Relaxed structures: K3OBr

The amount of S in K3OBr was varied, by putting it in place of one O atom in cells of 40 and 20 atoms. In each cell the atoms and the lattice relaxed.

K3OBr (Pm-3m), relaxed in HSE06 (our DFT code):
{"group": "Pm-3m", "cell": {"a": 5.221}, "sites": [["Br", "1a", 0, 0, 0], ["K", "3c", 0, 0.5, 0.5], ["O", "1b", 0.5, 0.5, 0.5]]}

K3OBr (Pm-3m), relaxed in PBEsol (our DFT code):
{"group": "Pm-3m", "cell": {"a": 5.166}, "sites": [["Br", "1a", 0, 0, 0], ["K", "3c", 0, 0.5, 0.5], ["O", "1b", 0.5, 0.5, 0.5]]}

K3OBr (Pm-3m), relaxed in r2SCAN+rVV10+SOC (our DFT code):
{"group": "Pm-3m", "cell": {"a": 5.15}, "sites": [["Br", "1a", 0, 0, 0], ["K", "3c", 0, 0.5, 0.5], ["O", "1b", 0.5, 0.5, 0.5]]}

K3OBr (Pm-3m), relaxed in PBE0 (our DFT code):
{"group": "Pm-3m", "cell": {"a": 5.218}, "sites": [["Br", "1a", 0, 0, 0], ["K", "3c", 0, 0.5, 0.5], ["O", "1b", 0.5, 0.5, 0.5]]}

S substituting for O in K3OBr (Pm-3m), 12.5% S, relaxed in HSE06 (our DFT code):
{"group": "Pm-3m", "cell": {"a": 10.648}, "sites": [["Br", "8g", 0.2555, 0.2555, 0.2555], ["K", "6e", 0, 0, 0.2704], ["K", "6f", 0.2523, 0.5, 0.5], ["K", "12h", 0, 0.2536, 0.5], ["O", "1b", 0.5, 0.5, 0.5], ["O", "3c", 0, 0.5, 0.5], ["O", "3d", 0, 0, 0.5], ["S", "1a", 0, 0, 0]]}

S substituting for O in K3OBr (Pm-3m), 12.5% S, relaxed in PBEsol (our DFT code):
{"group": "Pm-3m", "cell": {"a": 10.533}, "sites": [["Br", "8g", 0.2553, 0.2553, 0.2553], ["K", "6e", 0, 0, 0.2699], ["K", "6f", 0.2521, 0.5, 0.5], ["K", "12h", 0, 0.2532, 0.5], ["O", "1b", 0.5, 0.5, 0.5], ["O", "3c", 0, 0.5, 0.5], ["O", "3d", 0, 0, 0.5], ["S", "1a", 0, 0, 0]]}

S substituting for O in K3OBr (Pm-3m), 12.5% S, relaxed in r2SCAN (our DFT code):
{"group": "Pm-3m", "cell": {"a": 10.589}, "sites": [["Br", "8g", 0.2551, 0.2551, 0.2551], ["K", "6e", 0, 0, 0.2702], ["K", "6f", 0.252, 0.5, 0.5], ["K", "12h", 0, 0.2531, 0.5], ["O", "1b", 0.5, 0.5, 0.5], ["O", "3c", 0, 0.5, 0.5], ["O", "3d", 0, 0, 0.5], ["S", "1a", 0, 0, 0]]}

S substituting for O in K3OBr (Pm-3m), 12.5% S, relaxed in r2SCAN+rVV10+SOC (our DFT code):
{"group": "Pm-3m", "cell": {"a": 10.504}, "sites": [["Br", "8g", 0.2547, 0.2547, 0.2547], ["K", "6e", 0, 0, 0.27], ["K", "6f", 0.2518, 0.5, 0.5], ["K", "12h", 0, 0.2528, 0.5], ["O", "1b", 0.5, 0.5, 0.5], ["O", "3c", 0, 0.5, 0.5], ["O", "3d", 0, 0, 0.5], ["S", "1a", 0, 0, 0]]}

S substituting for O in K3OBr (Pm-3m), 12.5% S, relaxed in PBE0 (our DFT code):
{"group": "Pm-3m", "cell": {"a": 10.642}, "sites": [["Br", "8g", 0.2555, 0.2555, 0.2555], ["K", "6e", 0, 0, 0.2704], ["K", "6f", 0.2523, 0.5, 0.5], ["K", "12h", 0, 0.2536, 0.5], ["O", "1b", 0.5, 0.5, 0.5], ["O", "3c", 0, 0.5, 0.5], ["O", "3d", 0, 0, 0.5], ["S", "1a", 0, 0, 0]]}

S substituting for O in K3OBr (Pm-3m), 12.5% S, relaxed in WC (SIESTA):
{"group": "Pm-3m", "cell": {"a": 10.542}, "sites": [["Br", "8g", 0.2553, 0.2553, 0.2553], ["K", "6e", 0, 0, 0.2701], ["K", "6f", 0.2521, 0.5, 0.5], ["K", "12h", 0, 0.2533, 0.5], ["O", "1b", 0.5, 0.5, 0.5], ["O", "3c", 0, 0.5, 0.5], ["O", "3d", 0, 0, 0.5], ["S", "1a", 0, 0, 0]]}

S substituting for O in K3OBr (Pm-3m), 25% S, relaxed in HSE06 (our DFT code):
20
Lattice="5.3675 5.3347 5.4027 -5.3755 5.3846 -5.4448 -5.3787 -5.3766 5.456" pbc="T T T"
K -5.4 3.15 -2.675
Br -5.392 0.597 0.008
K -2.739 2.979 -0.008
K -2.644 7.521 0.242
K -7.613 -0.191 2.374
K -3.235 -0.029 2.49
K -0.247 2.02 2.633
O -8.048 -2.665 2.741
O -2.727 -2.656 2.745
O -2.689 2.661 2.729
K -5.197 3.154 2.681
S 2.619 2.72 2.814
K 2.045 5.597 2.886
K -2.306 5.311 3.066
K -2.686 -2.417 5.282
Br -5.378 -0.054 5.421
K -2.8 2.371 5.425
Br -5.016 5.263 5.418
Br -0.039 -0.013 5.465
K -0.046 2.144 8.26

S substituting for O in K3OBr (Pm-3m), 25% S, relaxed in PBEsol (our DFT code):
20
Lattice="5.3028 5.2547 5.3287 -5.3162 5.3269 -5.3875 -5.3177 -5.3134 5.4024" pbc="T T T"
K -5.343 3.155 -2.638
Br -5.334 0.72 0.014
K -2.715 2.969 -0.015
K -2.618 7.328 0.235
K -7.502 -0.178 2.314
K -3.229 -0.04 2.431
K -0.241 1.943 2.589
K -5.145 3.14 2.639
O -7.96 -2.629 2.712
O -2.695 -2.631 2.716
O -2.655 2.62 2.692
S 2.582 2.692 2.808
K 1.947 5.524 2.832
K -2.261 5.234 3.07
K -2.661 -2.374 5.239
Br -5.311 -0.099 5.324
Br -4.869 5.185 5.349
Br -0.065 -0.019 5.403
K -2.784 2.298 5.354
K -0.056 2.075 8.182

S substituting for O in K3OBr (Pm-3m), 25% S, relaxed in r2SCAN (our DFT code):
20
Lattice="5.3259 5.286 5.3715 -5.3461 5.3631 -5.4286 -5.342 -5.3429 5.4447" pbc="T T T"
K -5.368 3.168 -2.654
Br -5.366 0.691 0.014
K -2.724 2.964 -0.012
K -2.634 7.411 0.242
K -7.534 -0.173 2.362
K -3.241 -0.034 2.478
K -0.25 1.938 2.613
O -7.998 -2.636 2.737
O -2.705 -2.643 2.742
O -2.669 2.641 2.713
K -5.17 3.162 2.657
S 2.588 2.716 2.828
K 1.943 5.567 2.825
K -2.285 5.273 3.058
K -2.673 -2.408 5.278
Br -5.344 -0.083 5.364
K -2.783 2.353 5.397
Br -4.916 5.221 5.394
Br -0.059 -0.02 5.453
K -0.057 2.093 8.249

S substituting for O in K3OBr (Pm-3m), 25% S, relaxed in r2SCAN+rVV10+SOC (our DFT code):
20
Lattice="5.2627 5.2184 5.3444 -5.3006 5.3191 -5.4074 -5.2777 -5.2811 5.4226" pbc="T T T"
K -5.312 3.175 -2.635
Br -5.322 0.699 0.017
K -2.685 2.921 -0.012
K -2.608 7.352 0.237
K -7.422 -0.15 2.374
K -3.236 -0.03 2.469
K -0.253 1.853 2.611
K -5.12 3.153 2.645
O -7.91 -2.595 2.725
O -2.668 -2.612 2.735
O -2.639 2.61 2.695
S 2.544 2.702 2.819
K 1.841 5.515 2.771
K -2.253 5.221 3.02
K -2.648 -2.385 5.26
Br -5.298 -0.072 5.309
Br -0.048 -0.025 5.439
K -2.734 2.35 5.371
Br -4.859 5.16 5.369
K -0.063 2.035 8.218

S substituting for O in K3OBr (Pm-3m), 25% S, relaxed in PBE0 (our DFT code):
20
Lattice="5.3641 5.3319 5.4013 -5.3724 5.3815 -5.4427 -5.3751 -5.3731 5.4538" pbc="T T T"
K -5.397 3.147 -2.672
Br -5.388 0.594 0.008
K -2.737 2.973 -0.008
K -2.642 7.521 0.242
K -7.608 -0.19 2.376
K -3.232 -0.028 2.493
K -0.247 2.02 2.632
O -8.043 -2.663 2.739
O -2.725 -2.654 2.744
O -2.688 2.66 2.728
K -5.194 3.153 2.679
S 2.618 2.718 2.813
K 2.045 5.593 2.883
K -2.306 5.309 3.061
K -2.686 -2.419 5.28
Br -5.376 -0.053 5.421
K -2.798 2.374 5.423
Br -5.014 5.262 5.416
Br -0.039 -0.012 5.463
K -0.046 2.144 8.256

S substituting for O in K3OBr (Pm-3m), 25% S, relaxed in WC (SIESTA):
20
Lattice="5.3082 5.2697 5.3455 -5.3196 5.3299 -5.3944 -5.3261 -5.3184 5.4123" pbc="T T T"
K -5.345 3.139 -2.634
Br -5.338 0.688 0.014
K -2.713 2.972 -0.01
K -2.61 7.393 0.238
K -7.523 -0.187 2.327
K -3.226 -0.031 2.454
K -0.245 1.966 2.602
K -5.149 3.138 2.64
O -7.969 -2.638 2.722
O -2.703 -2.632 2.721
O -2.662 2.627 2.704
S 2.588 2.686 2.796
K 1.984 5.53 2.858
K -2.271 5.25 3.061
K -2.664 -2.377 5.241
Br -5.324 -0.084 5.36
Br -0.053 -0.013 5.415
K -2.794 2.318 5.374
Br -4.916 5.191 5.369
K -0.055 2.092 8.197
